Crystal record: HgSnS2 (P63mc)

HgSnS2 was modelled from CdSnS2 (P63mc; itself made from InSe by substitution) by replacing Cd by Hg.

The geometry is from r2SCAN+rVV10 (our DFT code, 500 eV cutoff) under symmetry constraints. Single-point runs followed with the hybrid HSE06 (VASP). Values from rVV10 (our DFT code) follow a separate relaxation.

Computing times, on virtual CPUs of a shared AMD EPYC server
Method | k-points | One run
r2SCAN+rVV10 (our DFT code) | 7×7×2 | 45 s on 1 CPU
r2SCAN+rVV10 (VASP) | 7×7×2 | not given
rVV10 (our DFT code) | 7×7×2 | 26 s on 1 CPU
MS2 (VASP) | 7×7×2 | not given
TASK (VASP) | 7×7×2 | not given
HSE06 (VASP) | 4×4×1 | not given
PBE0 (our DFT code) | 4×4×1 | 51 s on 1 CPU
One run is the wall time to compute the 8-atom cell from scratch, at fixed geometry with those k-points, plus any analysis of its bands, orbitals and charges, which differs between methods.

Spin-orbit coupling is left out of the properties listed below, though the crystal holds Hg. The formation energy's elemental references include the S8 molecule.

data_HgSnS2
_symmetry_space_group_name_H-M 'P63mc'
_symmetry_Int_Tables_number 186
_cell_length_a 3.988
_cell_length_b 3.988
_cell_length_c 15.112
_cell_angle_alpha 90
_cell_angle_beta 90
_cell_angle_gamma 120
loop_
_atom_site_label
_atom_site_fract_x
_atom_site_fract_y
_atom_site_fract_z
S1 0.6667 0.3333 0.0792
S2 0.6667 0.3333 0.3369
Hg1 0.3333 0.6667 0.4101
Sn1 0.3333 0.6667 0.1738

At 0 K, r2SCAN+rVV10 finds no imaginary vibration at the zone centre.

Property | r2SCAN+rVV10 | HSE06 | rVV10
Band gap (eV) | 0.53 | 0.96 | 0.44
Formation energy (eV/atom) | −0.285 | n/a | −0.295
Volume per atom (Å³) | 26.02 | n/a | 27.40
Bulk modulus (GPa) | n/a | n/a | 32
Harmonic-mean electron mass (m_e) | 0.270 | n/a | 0.256

In r2SCAN+rVV10 the gap is indirect; the valence edge is mainly S p and Sn s; the conduction edge is mainly Sn p and Hg s. PBE0 typically makes a semiconductor's gap 0.5 eV too wide. The hybrid PBE0 in our DFT code disagrees on the band gap, giving 1.56 eV.